Relaxed structures: YCu2Ge2

Films of YCu2Ge2 with (100) faces were cut to different thicknesses. Each has the bulk's composition, and bare surfaces. Indices refer to the conventional cell of the ordered crystal (I4/mmm). The in-plane lattice was held at the bulk's, and all atoms relaxed.

YCu2Ge2 (I4/mmm), relaxed in PBEsol (GPAW):
{"group": "I4/mmm", "cell": {"a": 4.009, "c": 10.21}, "sites": [["Cu", "4d", 0, 0.5, 0.25], ["Ge", "4e", 0, 0, 0.3804], ["Y", "2a", 0, 0, 0]]}

The (100) surface of YCu2Ge2 (I4/mmm), 4.0 Å film, relaxed in PBEsol (GPAW):
10
Lattice="10.2097 0 0 0 4.0092 0 0 0 15.0021" pbc="T T F"
Ge 1.344 2.005 6.238
Ge 8.865 2.005 6.238
Cu 2.617 0 6.652
Cu 7.593 0 6.652
Y 5.105 2.005 7.026
Y 0 0 7.976
Cu 2.488 2.005 8.35
Cu 7.722 2.005 8.35
Ge 3.76 0 8.764
Ge 6.449 0 8.764

The (100) surface of YCu2Ge2 (I4/mmm), 6.0 Å film, relaxed in PBEsol (GPAW):
15
Lattice="10.2097 0 0 0 4.0092 0 0 0 17.0041" pbc="T T F"
Ge 1.238 2.005 6.274
Ge 8.971 2.005 6.274
Cu 2.453 0 6.6
Cu 7.757 0 6.6
Y 5.105 2.005 6.702
Y 0 0 8.502
Ge 3.844 0 8.502
Ge 6.366 0 8.502
Cu 2.401 2.005 8.502
Cu 7.809 2.005 8.502
Y 5.105 2.005 10.303
Cu 2.453 0 10.404
Cu 7.757 0 10.404
Ge 1.238 2.005 10.73
Ge 8.971 2.005 10.73

The (100) surface of YCu2Ge2 (I4/mmm), 8.0 Å film, relaxed in PBEsol (GPAW):
20
Lattice="10.2097 0 0 0 4.0092 0 0 0 19.0062" pbc="T T F"
Ge 1.259 2.005 6.249
Ge 8.951 2.005 6.249
Cu 2.468 0 6.614
Cu 7.742 0 6.614
Y 5.105 2.005 6.703
Cu 2.484 2.005 8.422
Cu 7.725 2.005 8.422
Y 0 0 8.464
Ge 3.863 0 8.524
Ge 6.347 0 8.524
Ge 1.242 2.005 10.482
Y 5.105 2.005 10.542
Ge 8.968 2.005 10.482
Cu 2.62 0 10.584
Cu 7.589 0 10.584
Y 0 0 12.303
Cu 2.637 2.005 12.392
Cu 7.573 2.005 12.392
Ge 3.846 0 12.757
Ge 6.364 0 12.757
